Relaxed structures: Cr5Cu

In Cr5Cu, a fraction x of the Cu atoms was replaced by Mn. Every composition used one cell of 12 atoms with 2 of these sites, and the atoms and the lattice relaxed.

Cr5Cu (P2/m), relaxed in r2SCAN:
{"group": "P2/m", "cell": {"a": 3.971, "b": 2.897, "c": 6.258, "beta": 108.43}, "sites": [["Cr", "1a", 0, 0, 0], ["Cr", "2m", 0.3284, 0, 0.6573], ["Cr", "2n", 0.1621, 0.5, 0.3237], ["Cu", "1e", 0.5, 0.5, 0]]}

Cr5Cu (P2/m), relaxed in PBEsol:
{"group": "P2/m", "cell": {"a": 3.955, "b": 2.883, "c": 6.228, "beta": 108.5}, "sites": [["Cr", "1a", 0, 0, 0], ["Cr", "2m", 0.3283, 0, 0.6566], ["Cr", "2n", 0.1619, 0.5, 0.3236], ["Cu", "1e", 0.5, 0.5, 0]]}

Cr5Cu (P2/m), relaxed in r2SCAN+rVV10:
{"group": "P2/m", "cell": {"a": 3.96, "b": 2.891, "c": 6.241, "beta": 108.42}, "sites": [["Cr", "1a", 0, 0, 0], ["Cr", "2m", 0.3285, 0, 0.6575], ["Cr", "2n", 0.1621, 0.5, 0.3236], ["Cu", "1e", 0.5, 0.5, 0]]}

Cr10MnCu (C2/m), spin-polarized, relaxed in PBEsol:
{"group": "C2/m", "cell": {"a": 7.94, "b": 5.666, "c": 6.266, "beta": 108.36}, "sites": [["Cr", "4e", 0.25, 0.25, 0], ["Cr", "4i", 0.1634, 0.5, 0.6734], ["Cr", "4i", 0.1724, 0, 0.6708], ["Cr", "8j", 0.0847, 0.2462, 0.3389], ["Cu", "2b", 0, 0.5, 0], ["Mn", "2a", 0, 0, 0]]}

Cr10MnCu (C2/m), spin-polarized, relaxed in r2SCAN+rVV10 (doubtful):
{"group": "C2/m", "cell": {"a": 8.469, "b": 6.039, "c": 6.652, "beta": 108.17}, "sites": [["Cr", "4e", 0.25, 0.25, 0], ["Cr", "4i", 0.165, 0, 0.6729], ["Cr", "4i", 0.1702, 0.5, 0.6735], ["Cr", "8j", 0.0867, 0.2548, 0.3444], ["Cu", "2b", 0, 0.5, 0], ["Mn", "2a", 0, 0, 0]]}

Cr5Mn (Cmmm), spin-polarized, relaxed in r2SCAN (doubtful):
{"group": "Cmmm", "cell": {"a": 4.226, "b": 12.667, "c": 2.976}, "sites": [["Cr", "2a", 0, 0, 0], ["Cr", "4i", 0, 0.3324, 0], ["Cr", "4j", 0, 0.1664, 0.5], ["Mn", "2c", 0, 0.5, 0.5]]}
